Relaxed structures: Al2NP

The amount of Cd in Al2NP was varied, by putting it in place of one Al atom (4-fold site) in cells of 36, 16 and 8 atoms. In each cell the atoms and the lattice relaxed.

Al2NP (P3m1), relaxed in PBE+D3(BJ) (ABINIT):
{"group": "P3m1", "cell": {"a": 3.454, "c": 5.75}, "sites": [["Al", "1a", 0, 0, 0.0489], ["Al", "1b", "1/3", "2/3", 0.4617], ["N", "1a", 0, 0, 0.3792], ["P", "1b", "1/3", "2/3", 0.8702]]}

Al2NP (P3m1), relaxed in MS2 (GPAW):
{"group": "P3m1", "cell": {"a": 3.473, "c": 5.759}, "sites": [["Al", "1a", 0, 0, 0.0479], ["Al", "1b", "1/3", "2/3", 0.4625], ["N", "1a", 0, 0, 0.3776], ["P", "1b", "1/3", "2/3", 0.8719]]}

Cd substituting for Al (4-fold site) in Al2NP (P3m1), 5.56% Cd, spin-polarized, relaxed in PBE (Quantum ESPRESSO):
{"group": "R3m", "cell": {"a": 10.406, "c": 17.709}, "sites": [["Al", "3a", 0, 0, 0.2079], ["Al", "3a", 0, 0, 0.5371], ["Al", "9b", 0.1091, 0.5546, 0.068], ["Al", "9b", 0.1094, 0.2188, 0.7308], ["Al", "9b", 0.111, 0.2221, 0.0715], ["Al", "18c", 0.0008, 0.3303, 0.8717], ["Cd", "3a", 0, 0, 0.8721], ["N", "3a", 0, 0, 0.0996], ["N", "3a", 0, 0, 0.4287], ["N", "3a", 0, 0, 0.7469], ["N", "18c", 0.0008, 0.331, 0.7639], ["P", "9b", 0.0978, 0.5489, 0.6063], ["P", "9b", 0.1083, 0.5542, 0.9318], ["P", "9b", 0.1102, 0.5551, 0.2628]]}

Cd substituting for Al (4-fold site) in Al2NP (P3m1), 12.5% Cd, relaxed in PBE (Quantum ESPRESSO):
16
Lattice="-2.9863 -6.0276 1.7133 2.9769 -6.0276 -1.7295 0.0067 0.0095 6.8973" pbc="T T T"
P 0.082 -6.882 0.027
P -0.012 -0.854 0.092
N 0.975 -9.812 1.733
Al 1.008 -5.697 1.728
N 1.018 -3.784 1.719
P -0.082 -0.95 3.3
P 0.003 -6.766 3.449
Al 0.003 -3.31 3.448
Al 0.006 -9.194 3.454
Al -1.989 -5.697 3.458
N 0.986 -9.512 5.15
Al 1.009 -5.715 5.191
N 1.003 -3.783 5.181
Cd -2.034 -5.686 6.806
Al 0.015 -9.239 6.872
Al -0.015 -3.211 6.9

Cd substituting for Al (4-fold site) in Al2NP (P3m1), 25% Cd, relaxed in PBE (Quantum ESPRESSO):
8
Lattice="2.9267 0 -1.6897 -2.9267 0 -1.6897 0 12.7089 0" pbc="T T T"
Cd 0.976 0.449 -1.69
N 0.976 2.697 -1.69
Al 0.976 6.697 -1.69
N 0.976 8.603 -1.69
Al 0 3.136 0
P 0 5.559 0
Al 0 9.134 0
P 0 11.51 0

Cd substituting for Al (4-fold site) in Al2NP (P3m1), 25% Cd, relaxed in PBE+D3(BJ) (ABINIT):
8
Lattice="2.8907 0 -1.6689 -2.8907 0 -1.6689 0 12.6169 0" pbc="T T T"
Cd 0.964 0.45 -1.669
N 0.964 2.673 -1.669
Al 0.964 6.656 -1.669
N 0.964 8.548 -1.669
Al 0 3.106 0
P 0 5.502 0
Al 0 9.08 0
P 0 11.425 0

Cd substituting for Al (4-fold site) in Al2NP (P3m1), 25% Cd, relaxed in MS2 (GPAW):
8
Lattice="2.9169 0 -1.6841 -2.9169 0 -1.6841 0 12.5171 0" pbc="T T T"
Cd 0.972 0.447 -1.684
N 0.972 2.65 -1.684
Al 0.972 6.574 -1.684
N 0.972 8.473 -1.684
Al 0 3.093 0
P 0 5.477 0
Al 0 8.998 0
P 0 11.352 0
